Relaxed structures: HfZr3O8

In HfZr3O8, every Zr atom was replaced by Ti, Ge, Sn or Ta. Each began in the structure of HfZr3O8, and the atoms and the lattice relaxed within its symmetry.

HfTi3O8 (Amm2), relaxed in PBEsol (VASP):
{"group": "Amm2", "cell": {"a": 3.723, "b": 6.246, "c": 11.3}, "sites": [["Hf", "2b", 0.5, 0, 0.4827], ["O", "2a", 0, 0, 0.1939], ["O", "2a", 0, 0, 0.4155], ["O", "2a", 0, 0, 0.6815], ["O", "2a", 0, 0, 0.9112], ["O", "4e", 0.5, 0.2257, 0.0678], ["O", "4e", 0.5, 0.2496, 0.3312], ["Ti", "2b", 0.5, 0, 0.9696], ["Ti", "4d", 0, 0.2483, 0.7737]]}

HfGe3O8 (Amm2), unstable to distortion according to a learned potential, relaxed in PBEsol (VASP):
{"group": "Amm2", "cell": {"a": 3.627, "b": 6.134, "c": 11.174}, "sites": [["Ge", "2b", 0.5, 0, 0.9688], ["Ge", "4d", 0, 0.25, 0.2719], ["Hf", "2b", 0.5, 0, 0.4932], ["O", "2a", 0, 0, 0.1904], ["O", "2a", 0, 0, 0.4143], ["O", "2a", 0, 0, 0.6769], ["O", "2a", 0, 0, 0.9093], ["O", "4e", 0.5, 0.219, 0.0703], ["O", "4e", 0.5, 0.2382, 0.8313]]}

HfSn3O8 (Amm2), unstable to distortion according to a learned potential, relaxed in PBEsol (VASP):
{"group": "Amm2", "cell": {"a": 3.518, "b": 7.221, "c": 10.68}, "sites": [["Hf", "2b", 0.5, 0, 0.4982], ["O", "2a", 0, 0, 0.1572], ["O", "2a", 0, 0, 0.4098], ["O", "2a", 0, 0, 0.6557], ["O", "2a", 0, 0, 0.9067], ["O", "4e", 0.5, 0.2403, 0.3436], ["O", "4e", 0.5, 0.2491, 0.5917], ["Sn", "2b", 0.5, 0, 0.0059], ["Sn", "4d", 0, 0.2492, 0.748]]}

HfTi3O8 (Amm2), held on the lattice of HfZr3O8, relaxed in PBEsol (VASP):
{"group": "Amm2", "cell": {"a": 3.579, "b": 7.155, "c": 10.33}, "sites": [["Hf", "2b", 0.5, 0, 0.5039], ["O", "2a", 0, 0, 0.1751], ["O", "2a", 0, 0, 0.4116], ["O", "2a", 0, 0, 0.6671], ["O", "2a", 0, 0, 0.9217], ["O", "4e", 0.5, 0.235, 0.0823], ["O", "4e", 0.5, 0.2499, 0.8291], ["Ti", "2b", 0.5, 0, 0.9959], ["Ti", "4d", 0, 0.2421, 0.251]]}
